Mg4Nb2O9 (P3)

Mg4Nb2O9 was modelled from Mg4Nb2O9 (P-3c1) by rearranging the Mg and Nb atoms into a pattern of space group P3.

How was it computed?
HSE06: hybrid DFT (VASP), gave the structure
r2SCAN: meta-GGA DFT (VASP), relaxed for itself

Computing times, on virtual CPUs of a shared Intel Xeon server
Method | k-points | One run
HSE06 (VASP) | 3×3×1 | 11 min on 16 CPUs
r2SCAN (VASP) | 5×5×2 | 4 min on 4 CPUs
HLE17 (VASP) | 5×5×2 | 11 min on 2 CPUs
HSEsol (VASP) | 3×3×1 | 6.3 min on 12 CPUs
One run is the wall time to compute the 30-atom cell from scratch, at fixed geometry with those k-points, plus any analysis of its bands, orbitals and charges, which differs between methods. Semilocal runs correct the energies, forces and stresses of HSE06 (VASP) for a coarse k-mesh, and a single run's time leaves them out.

An atom moved by 1.7 Å as the cell relaxed, so its bonds may not be those that it was built with. The HSE06 k-mesh is coarse, which can put its gap about 0.1 eV off.

What does the calculation predict?
Band gap (eV): HSE06 gives 3.83, r2SCAN gives 2.49
Formation energy (eV/atom): HSE06 gives −2.794, r2SCAN gives −2.959
Volume per atom (Å³): HSE06 gives 10.86, r2SCAN gives 10.85
Harmonic-mean hole mass (m_e): r2SCAN gives 1.55

In HSE06 the gap is nearly direct; the valence edge is mainly O p.

What is known of its stability?
At 0 K, the machine-learned potential MACE-MPA-0 finds no imaginary vibration at the zone centre. In HSE06 another ordering, of space group P-3c1, lies 105 meV/atom lower.

Where are the atoms?
Trigonal, P3 (No. 143), with a = 5.151 Å, c = 14.173 Å
O 3d (0.3221, 0.0083, 0.2646), 3d (0.2965, 0.3302, 0.7649), 3d (0.0242, 0.3741, 0.9449), 3d (0.3107, 0.3219, 0.1036), 3d (0.3254, 0.0178, 0.5864), 3d (0.6588, 0.0411, 0.4223)
Mg 1c (2/3, 1/3, 0.0218), 1a (0, 0, 0.8678), 1a (0, 0, 0.4768), 1a (0, 0, 0.6817), 1c (2/3, 1/3, 0.7841), 1b (1/3, 2/3, 0.8387), 1b (1/3, 2/3, 0.3567), 1b (1/3, 2/3, 0.6607)
Nb 1c (2/3, 1/3, 0.5304), 1c (2/3, 1/3, 0.3200), 1a (0, 0, 0.1757), 1b (1/3, 2/3, 0.0258)